Crystal record: PbZnGeSe4 (I-4)

PbZnGeSe4 was built from PbZnSiSe4 (I-4; itself made from ZnIn2Se4 by substitution) by replacing Si by Ge.

How was it computed?
We optimised the atoms and lattice with plane-wave r2SCAN in our DFT code, keeping the symmetry. We then ran the hybrid HSE06@PBE (GPAW) on the result. For comparison we relaxed it with PBEsol (our DFT code).

Computing times, on virtual CPUs of a shared Intel Xeon (Granite Rapids) server
Method | k-points | One run
r2SCAN (our DFT code) | 7×7×7 | 3.2 min on 2 CPUs
PBEsol (our DFT code) | 7×7×7 | 3.3 min on 1 CPU
HSE06@PBE (GPAW) | 4×4×4 | not given
One run is the wall time to compute the 7-atom cell from scratch, at fixed geometry with those k-points, plus any analysis of its bands, orbitals and charges, which differs between methods.

A machine-learned potential finds that this structure, once disturbed, distorts and gains at least 25 meV per atom. Spin-orbit coupling is left out of the properties listed below, though the crystal holds Pb.

Where are the atoms?
data_PbZnGeSe4
_symmetry_space_group_name_H-M 'I-4'
_symmetry_Int_Tables_number 82
_cell_length_a 5.54
_cell_length_b 5.54
_cell_length_c 13.589
_cell_angle_alpha 90
_cell_angle_beta 90
_cell_angle_gamma 90
loop_
_atom_site_label
_atom_site_fract_x
_atom_site_fract_y
_atom_site_fract_z
Ge1 0 0 0.5
Zn1 0 0 0
Se1 0.2291 0.2899 0.1054
Pb1 0.5 0 0.25

What does the calculation predict?
Property | Method and value
Band gap (eV) | r2SCAN gives 0.84, HSE06@PBE gives 1.13, PBEsol gives 0.56
Formation energy (eV/atom) | r2SCAN gives −0.439, PBEsol gives −0.310
Volume per atom (Å³) | r2SCAN gives 29.79, PBEsol gives 28.85
Harmonic-mean electron mass (m_e) | r2SCAN gives 0.653, PBEsol gives 0.746

In r2SCAN the gap is indirect; the valence edge is mainly Se p; the conduction edge is mainly Se p and Pb p.

What is known of its stability?
At 0 K, the machine-learned potential PET-MAD-S 1.6+D3(BJ) finds it unstable against strain.